Crystal record: CuGaNI (R3m)

This crystal was built from CuGaNCl (R3m; itself made from ZnSe by substitution) by replacing Cl by I.

How was it computed?
The geometry is from PBEsol (VASP, 520 eV cutoff) under symmetry constraints. Values from the machine-learned potential SevenNet-l3i5 follow a separate relaxation.

Computing times, on virtual CPUs of a shared server
Method | k-points | One run
PBEsol (VASP) | 14×14×14 | 4.5 min on 1 CPU
SevenNet-l3i5 | n/a | under 1 s on 1 CPU
One run is the wall time to compute the 4-atom cell from scratch, at fixed geometry with those k-points, plus any analysis of its bands, orbitals and charges, which differs between methods.

A machine-learned potential finds that this structure, once disturbed, distorts and gains at least 173 meV per atom. The density of states is a broadened average over interpolated bands, and can be 20% or more from the value at the Fermi level itself. The formation energy's elemental references include the I2 molecule. The Fermi velocity is from interpolated bands, which at times puts it 10 to 20% too low.

Where are the atoms?
The crystal is trigonal (R3m). Its primitive cell in POSCAR format:
CuGaNI
1.0
-3.4705 0 0
1.7353 -3.0055 0
1.7353 1.0018 6.8063
N I Cu Ga
1 1 1 1
Direct
0.2556 0.6278 0.8834
0.2355 0.1178 0.3533
0.0674 0.5337 0.6011
0.9415 0.9708 0.9123

What does the calculation predict?
Property | Method and value
Formation energy (eV/atom) | PBEsol gives −0.055, SevenNet-l3i5 gives 0.031
Volume per atom (Å³) | PBEsol gives 17.75, SevenNet-l3i5 gives 18.49
Bulk modulus (GPa) | SevenNet-l3i5 gives 61
Density of states at E_F (states/eV per atom) | PBEsol gives 0.20
Mean Fermi velocity (10⁵ m/s) | PBEsol gives 2.7

It has no band gap in PBEsol.

What is known of its stability?
At 0 K, SevenNet-l3i5 finds it unstable, with imaginary vibration in a supercell of 16 atoms (down to 51i cm⁻¹).